Relaxed structures: SnSi5C6

In SnSi5C6, every Sn atom was replaced by Ge, Zr, Nb or Ta. Each began in the structure of SnSi5C6, and the atoms and the lattice relaxed within its symmetry.

SnSi5C6 (P-4m2), relaxed in PBEsol (VASP):
{"group": "P-4m2", "cell": {"a": 3.155, "c": 13.459}, "sites": [["C", "2g", 0, 0.5, 0.0796], ["C", "2g", 0, 0.5, 0.3953], ["C", "2g", 0, 0.5, 0.7612], ["Si", "1a", 0, 0, 0], ["Si", "2e", 0, 0, 0.3185], ["Si", "2f", 0.5, 0.5, 0.1592], ["Sn", "1c", 0.5, 0.5, 0.5]]}

GeSi5C6 (P-4m2), relaxed in r2SCAN (VASP):
{"group": "P-4m2", "cell": {"a": 3.105, "c": 13.167}, "sites": [["C", "2g", 0, 0.5, 0.0822], ["C", "2g", 0, 0.5, 0.4098], ["C", "2g", 0, 0.5, 0.7533], ["Ge", "1c", 0.5, 0.5, 0.5], ["Si", "1a", 0, 0, 0], ["Si", "2e", 0, 0, 0.3289], ["Si", "2f", 0.5, 0.5, 0.1645]]}

GeSi5C6 (P-4m2), relaxed in PBEsol (VASP):
{"group": "P-4m2", "cell": {"a": 3.107, "c": 13.171}, "sites": [["C", "2g", 0, 0.5, 0.0823], ["C", "2g", 0, 0.5, 0.4101], ["C", "2g", 0, 0.5, 0.7532], ["Ge", "1c", 0.5, 0.5, 0.5], ["Si", "1a", 0, 0, 0], ["Si", "2e", 0, 0, 0.329], ["Si", "2f", 0.5, 0.5, 0.1645]]}

ZrSi5C6 (P-4m2), unstable to distortion according to a learned potential, relaxed in PBEsol (VASP):
{"group": "P-4m2", "cell": {"a": 3.15, "c": 13.581}, "sites": [["C", "2g", 0, 0.5, 0.079], ["C", "2g", 0, 0.5, 0.394], ["C", "2g", 0, 0.5, 0.7634], ["Si", "1a", 0, 0, 0], ["Si", "2e", 0, 0, 0.3169], ["Si", "2f", 0.5, 0.5, 0.1579], ["Zr", "1c", 0.5, 0.5, 0.5]]}

NbSi5C6 (P-4m2), relaxed in PBEsol (VASP):
{"group": "P-4m2", "cell": {"a": 3.115, "c": 13.553}, "sites": [["C", "2g", 0, 0.5, 0.0798], ["C", "2g", 0, 0.5, 0.3997], ["C", "2g", 0, 0.5, 0.7606], ["Nb", "1c", 0.5, 0.5, 0.5], ["Si", "1a", 0, 0, 0], ["Si", "2e", 0, 0, 0.3202], ["Si", "2f", 0.5, 0.5, 0.1593]]}

TaSi5C6 (P-4m2), relaxed in PBEsol (VASP):
{"group": "P-4m2", "cell": {"a": 3.121, "c": 13.516}, "sites": [["C", "2g", 0, 0.5, 0.0799], ["C", "2g", 0, 0.5, 0.4005], ["C", "2g", 0, 0.5, 0.7603], ["Si", "1a", 0, 0, 0], ["Si", "2e", 0, 0, 0.3207], ["Si", "2f", 0.5, 0.5, 0.1594], ["Ta", "1c", 0.5, 0.5, 0.5]]}

GeSi5C6 (P-4m2), held on the lattice of SnSi5C6, relaxed in r2SCAN (VASP):
{"group": "P-4m2", "cell": {"a": 3.154, "c": 13.471}, "sites": [["C", "2g", 0, 0.5, 0.0823], ["C", "2g", 0, 0.5, 0.4099], ["C", "2g", 0, 0.5, 0.7532], ["Ge", "1c", 0.5, 0.5, 0.5], ["Si", "1a", 0, 0, 0], ["Si", "2e", 0, 0, 0.329], ["Si", "2f", 0.5, 0.5, 0.1645]]}

GeSi5C6 (P-4m2), held on the lattice of SnSi5C6, relaxed in PBEsol (VASP):
{"group": "P-4m2", "cell": {"a": 3.156, "c": 13.458}, "sites": [["C", "2g", 0, 0.5, 0.0823], ["C", "2g", 0, 0.5, 0.4102], ["C", "2g", 0, 0.5, 0.7531], ["Ge", "1c", 0.5, 0.5, 0.5], ["Si", "1a", 0, 0, 0], ["Si", "2e", 0, 0, 0.3291], ["Si", "2f", 0.5, 0.5, 0.1646]]}
